Magnetic moments of LaRuCo2Ga6 (Cmcm)

The starting structure is that of BaRu3Sn6 (Cmcm), with the Ru on one of its sites replaced by Co, Sn replaced by Ga, and Ba replaced by La.

VASP relaxed the atoms and the lattice in PBE, with PBE PAW potentials (Co, Ga_d, Ru_pv, La), a 520 eV cutoff, Gaussian smearing of 0.1 eV and 4×4×6 k-points along the computed cell's own vectors. The spins are collinear and spin–orbit coupling is left out, so no moment has an orbital part. An atom's moment is the part within a sphere round it, so the atoms' moments needn't add up to the cell's. In a test, such moments on V to Ni lay typically 0.2 to 0.4 μB from measured ordered moments. In a test, a search of spin orders like the one below ended with antiparallel spins for three in four known antiferromagnets, and with parallel ones for seven in eight ferromagnets.

Computing times, on virtual CPUs of a shared server
Method | k-points | Work | Runs | Total CPU time
PBE (VASP) | 4×4×6 | 1 cell of 20 atoms, relaxed | 6 | 11 h
A total includes any relaxation, mostly from another method's geometry, and further runs for band edges, spin states, other properties or references, whose cells and meshes can differ.

The PBE formation energy is against the pure elements, each relaxed by the same method, and has no fitted corrections. In a test on known compounds, such values lay typically 0.05 eV per atom from measured enthalpies, and over 0.18 in one case of ten. It doesn't show whether the crystal is stable against other compounds.

The crystal is orthorhombic, Cmcm (No. 63), with a = 7.076 Å, b = 24.335 Å, c = 4.159 Å. These and the sites are of the conventional cell, and the computed one has 20 atoms.

Element | Site | Position | Spin moment in PBE (μB)
Co | 8g | 0.1767, 0.2190, 1/4 | 0.54
Ga | 4c | 0, 0.1356, 1/4 | −0.01
Ga | 8g | 0.3007, 0.4427, 1/4 | 0.00
Ga | 4c | 0, 0.7466, 1/4 | −0.02
Ga | 8g | 0.2069, 0.3230, 1/4 | −0.01
Ru | 4c | 0, 0.0356, 1/4 | −0.05
La | 4c | 0, 0.5986, 1/4 | 0.00

Net spin moment of the 20-atom cell: PBE gives 1.95 μB
Formation energy: PBE gives −0.333 eV/atom
Volume: PBE gives 17.91 Å³ per atom

In PBE the state given has parallel spins, and no gap or one of under 0.1 eV. Its spins started with sizes of 2.5 μB on Co. The crystal was first relaxed from a start with parallel spins, and two other patterns of signs were then tried at that geometry. The first state is the one given. The nearest other had no atom with a moment of 0.1 μB or more, with a net moment of 0.00 μB for this cell, and lay 8 meV per atom of Co above it. So small a difference leaves the true order open. The relaxation kept the symmetry of the atoms and their starting spins. Any distortions of under 0.02 Å were then averaged out.